Relaxed structures: In2Ga5As6Sb

One point defect at a time was put into In2Ga5As6Sb: Ga-on-As antisite (site 4 of 6); Ga-on-In antisite (next to 4 As); O interstitial. The perfect cell has 42 atoms. Its lattice was held, and the atoms relaxed.

A neutral Ga-on-As antisite (site 4 of 6) in In2Ga5As6Sb (R3m), 42-atom cell, spin-polarized, relaxed in r2SCAN:
42
Lattice="-6.2175 -3.5897 0 0 -7.1794 0 2.0725 1.1966 23.7451" pbc="T T T"
Sb -2.074 -5.983 0.706
Sb -4.146 -2.393 0.695
Sb -0.001 -2.394 0.706
In -2.073 -5.983 3.535
In -4.145 -2.393 3.519
In -0.001 -2.394 3.535
As -4.146 -4.782 4.505
As 0.003 -4.789 4.505
As -2.076 -1.199 4.506
Ga -4.146 -4.775 6.97
Ga 0.01 -4.793 6.97
Ga -2.084 -1.203 6.971
As -4.146 -7.168 7.727
As -2.063 -3.596 7.727
As -0.01 -0.006 7.727
Ga -4.145 -7.194 10.217
Ga -2.085 -3.582 10.217
Ga 0.014 0.008 10.218
As -2.072 -5.983 10.93
Ga -4.144 -2.392 10.908
As 0 -2.393 10.93
In -4.145 -2.393 13.546
In -2.072 -5.982 13.567
In 0.001 -2.393 13.567
As -4.144 -4.784 14.57
As 0.003 -4.787 14.57
As -2.074 -1.198 14.569
Ga -4.145 -4.789 17.004
Ga -0.002 -4.785 17.004
Ga -2.069 -1.195 17.003
As -4.144 -7.184 17.776
As -2.076 -3.587 17.776
As 0.004 0.003 17.776
Ga -4.144 -7.18 20.225
Ga -2.073 -3.588 20.225
Ga 0.001 0.001 20.225
As -2.072 -5.982 21
As -4.145 -2.393 21.004
As 0.001 -2.393 21
Ga -2.073 -5.981 23.441
Ga -4.148 -2.395 23.443
Ga 0.001 -2.395 23.441

A neutral Ga-on-As antisite (site 4 of 6) in In2Ga5As6Sb (R3m), 42-atom cell, spin-polarized, relaxed in PBEsol (doubtful: it relaxed to a cell whose proportions differ from the given one's by over 8%):
42
Lattice="-6.2029 -3.5813 0 0 -7.1625 0 2.0676 1.1938 23.6849" pbc="T T T"
Sb -2.069 -5.969 0.712
Sb -4.136 -2.388 0.699
Sb -0.001 -2.388 0.712
In -2.069 -5.969 3.526
In -4.135 -2.388 3.508
In -0.001 -2.389 3.526
As -4.137 -4.77 4.497
As 0.003 -4.779 4.497
As -2.072 -1.197 4.498
Ga -4.137 -4.763 6.961
Ga 0.009 -4.783 6.961
Ga -2.082 -1.202 6.961
As -4.138 -7.152 7.712
As -2.06 -3.589 7.712
As -0.013 -0.007 7.71
Ga -4.137 -7.177 10.199
Ga -2.08 -3.575 10.199
Ga 0.012 0.007 10.197
As -2.067 -5.969 10.9
Ga -4.136 -2.388 10.866
As 0 -2.387 10.9
In -2.065 -5.967 13.529
In -4.132 -2.386 13.499
In 0.003 -2.386 13.529
As -4.133 -4.768 14.524
As 0.007 -4.776 14.524
As -2.07 -1.195 14.524
Ga -4.134 -4.776 16.961
Ga 0 -4.773 16.961
Ga -2.065 -1.192 16.961
As -4.134 -7.166 17.726
As -2.07 -3.578 17.726
As 0.005 0.003 17.726
Ga -4.134 -7.163 20.176
Ga -2.067 -3.58 20.176
Ga 0.001 0.001 20.177
As -2.067 -5.967 20.943
As -4.135 -2.387 20.945
As 0.002 -2.387 20.943
Ga -2.069 -5.966 23.38
Ga -4.139 -2.389 23.381
Ga 0.002 -2.389 23.38

A neutral Ga-on-In antisite (next to 4 As) in In2Ga5As6Sb (R3m), 42-atom cell, relaxed in r2SCAN:
42
Lattice="-6.2175 -3.5897 0 0 -7.1794 0 2.0725 1.1966 23.7451" pbc="T T T"
Sb -2.07 -5.984 0.693
Sb -4.147 -2.394 0.701
Sb 0 -2.39 0.693
In -2.071 -5.984 3.526
In -4.146 -2.394 3.538
In 0 -2.392 3.526
As -4.144 -4.791 4.527
As -0.004 -4.783 4.527
As -2.07 -1.195 4.527
Ga -4.145 -4.791 6.987
Ga -0.004 -4.784 6.987
Ga -2.069 -1.195 6.987
As -4.145 -7.191 7.76
As -2.082 -3.584 7.76
As 0.009 0.005 7.76
Ga -4.145 -7.197 10.23
Ga -2.088 -3.581 10.23
Ga 0.016 0.009 10.23
As -2.072 -5.983 10.959
As 0 -2.393 10.959
As -4.145 -2.393 11.1
In -2.073 -5.983 13.591
Ga -4.145 -2.393 13.607
In 0 -2.393 13.591
As 0.099 -4.844 14.5
As -4.145 -4.671 14.5
As -2.173 -1.254 14.501
Ga -4.145 -4.762 16.958
Ga 0.021 -4.798 16.958
Ga -2.093 -1.209 16.959
As -4.145 -7.165 17.738
As -2.06 -3.597 17.738
As -0.012 -0.007 17.738
Ga -4.145 -7.172 20.202
Ga -2.066 -3.593 20.202
Ga -0.006 -0.003 20.202
As -2.072 -5.983 20.99
As -4.144 -2.393 20.973
As 0 -2.393 20.99
Ga -2.072 -5.985 23.441
Ga -4.143 -2.392 23.428
Ga -0.001 -2.392 23.441

A neutral Ga-on-In antisite (next to 4 As) in In2Ga5As6Sb (R3m), 42-atom cell, relaxed in PBEsol (doubtful: it relaxed to a cell whose proportions differ from the given one's by over 8%):
42
Lattice="-6.2029 -3.5813 0 0 -7.1625 0 2.0676 1.1938 23.6849" pbc="T T T"
Sb -2.065 -5.97 0.697
Sb -4.138 -2.389 0.706
Sb 0 -2.384 0.697
In -2.066 -5.97 3.514
In -4.137 -2.388 3.528
In 0 -2.386 3.514
As -4.134 -4.78 4.513
As -0.004 -4.772 4.513
As -2.065 -1.192 4.513
Ga -4.135 -4.78 6.97
Ga -0.004 -4.772 6.97
Ga -2.064 -1.192 6.97
As -4.136 -7.174 7.739
As -2.077 -3.576 7.739
As 0.009 0.005 7.739
Ga -4.135 -7.181 10.206
Ga -2.084 -3.572 10.206
Ga 0.017 0.01 10.205
As -2.067 -5.969 10.929
As 0 -2.387 10.929
As -4.135 -2.387 11.07
In -2.068 -5.969 13.554
Ga -4.135 -2.388 13.569
In 0 -2.388 13.554
As 0.098 -4.832 14.461
As -4.136 -4.662 14.461
As -2.166 -1.25 14.462
Ga -4.135 -4.752 16.916
Ga 0.02 -4.786 16.916
Ga -2.088 -1.205 16.917
As -4.135 -7.148 17.692
As -2.055 -3.589 17.692
As -0.012 -0.007 17.692
Ga -4.135 -7.155 20.154
Ga -2.061 -3.585 20.154
Ga -0.006 -0.003 20.154
As -2.067 -5.969 20.938
As -4.134 -2.387 20.919
As 0 -2.387 20.938
Ga -2.067 -5.971 23.385
Ga -4.133 -2.386 23.37
Ga -0.002 -2.386 23.385

A neutral O interstitial in In2Ga5As6Sb (R3m), 42-atom cell, relaxed in r2SCAN:
43
Lattice="-6.2175 -3.5897 0 0 -7.1794 0 2.0725 1.1966 23.7451" pbc="T T T"
Sb -4.109 -9.517 0.219
Sb -2.122 -5.988 0.693
Sb -0.02 -2.415 0.697
O -3.671 -9.065 2.035
In -2.115 -6.06 3.525
In -0.041 -2.446 3.531
In -4.141 -2.407 3.934
As -4.173 -4.882 4.556
As -0.092 -4.807 4.576
As -2.005 -1.195 4.66
Ga -4.124 -4.806 7.002
Ga -0.011 -4.761 7.012
Ga -2 -1.159 7.066
As -4.122 -7.182 7.764
As -2.065 -3.569 7.772
As 0.057 0.031 7.79
Ga -4.121 -7.16 10.207
Ga 0.045 -7.149 10.227
Ga -2.053 -3.569 10.213
As -4.11 -9.543 10.983
As -2.043 -5.96 10.953
As 0.028 -2.37 10.955
In -4.104 -9.534 13.601
In -2.036 -5.941 13.573
In 0.042 -2.361 13.576
As -2.023 -8.331 14.534
As -4.107 -4.752 14.549
As 0.034 -4.749 14.55
Ga -2.022 -8.322 16.957
Ga -4.103 -4.742 16.979
Ga 0.04 -4.74 16.98
As -4.094 -7.144 17.713
As 0.046 -7.132 17.735
As -2.034 -3.524 17.707
Ga -2.031 -3.505 20.143
Ga -4.086 -7.143 20.151
Ga 0.056 -7.124 20.181
As -2.031 -5.881 20.858
As 0.077 -2.364 20.896
As -4.104 -9.524 20.983
Ga -2.103 -5.864 23.273
Ga 0.068 -2.45 23.326
Ga 1.999 -6.009 23.454

A neutral O interstitial in In2Ga5As6Sb (R3m), 42-atom cell, relaxed in PBEsol (doubtful: it relaxed to a cell whose proportions differ from the given one's by over 8%):
43
Lattice="-6.2029 -3.5813 0 0 -7.1625 0 2.0676 1.1938 23.6849" pbc="T T T"
Sb -4.099 -9.499 0.224
Sb -2.135 -5.988 0.703
Sb -0.03 -2.423 0.705
O -3.607 -9.004 2.029
In -2.123 -6.055 3.521
In -0.053 -2.447 3.527
In -4.135 -2.402 3.912
As -4.174 -4.874 4.538
As -0.102 -4.805 4.559
As -2.007 -1.198 4.655
Ga -4.115 -4.791 6.985
Ga -0.01 -4.75 6.997
Ga -1.997 -1.155 7.063
As -4.115 -7.163 7.743
As -2.061 -3.561 7.751
As 0.059 0.033 7.773
Ga -4.112 -7.145 10.186
Ga 0.048 -7.132 10.209
Ga -2.048 -3.561 10.192
As -2.039 -5.948 10.922
As 0.027 -2.365 10.925
As -4.099 -9.521 10.958
In -2.031 -5.924 13.532
In 0.043 -2.353 13.537
In -4.094 -9.508 13.568
As -2.016 -8.307 14.495
As -4.098 -4.74 14.51
As 0.033 -4.736 14.511
Ga -2.013 -8.299 16.915
Ga -4.093 -4.731 16.939
Ga 0.039 -4.728 16.939
As -4.084 -7.128 17.664
As 0.048 -7.114 17.69
As -2.03 -3.513 17.656
Ga -4.072 -7.126 20.099
Ga 0.063 -7.102 20.134
Ga -2.025 -3.485 20.087
As -2.024 -5.861 20.789
As 0.078 -2.353 20.838
As -4.088 -9.494 20.938
Ga -2.105 -5.853 23.195
Ga 0.074 -2.468 23.26
Ga 1.99 -6.007 23.403
